Relaxed structures: SrNi2Ge2

In SrNi2Ge2, every Ni atom was replaced by Zn or Pd. Each began in the structure of SrNi2Ge2, and the atoms and the lattice relaxed within its symmetry.

SrZn2Ge2 (I4/mmm), unstable to distortion according to a learned potential, relaxed in PBEsol (VASP):
{"group": "I4/mmm", "cell": {"a": 4.353, "c": 10.483}, "sites": [["Ge", "4e", 0, 0, 0.3795], ["Sr", "2a", 0, 0, 0], ["Zn", "4d", 0, 0.5, 0.25]]}

SrZn2Ge2 (I4/mmm), held on the lattice of SrNi2Ge2, relaxed in PBEsol (VASP):
{"group": "I4/mmm", "cell": {"a": 4.132, "c": 10.163}, "sites": [["Ge", "4e", 0, 0, 0.3813], ["Sr", "2a", 0, 0, 0], ["Zn", "4d", 0, 0.5, 0.25]]}

SrZn2Ge2 (I4/mmm), held on the lattice of SrNi2Ge2, relaxed in r2SCAN (GPAW):
{"group": "I4/mmm", "cell": {"a": 4.149, "c": 10.361}, "sites": [["Ge", "4e", 0, 0, 0.3813], ["Sr", "2a", 0, 0, 0], ["Zn", "4d", 0, 0.5, 0.25]]}
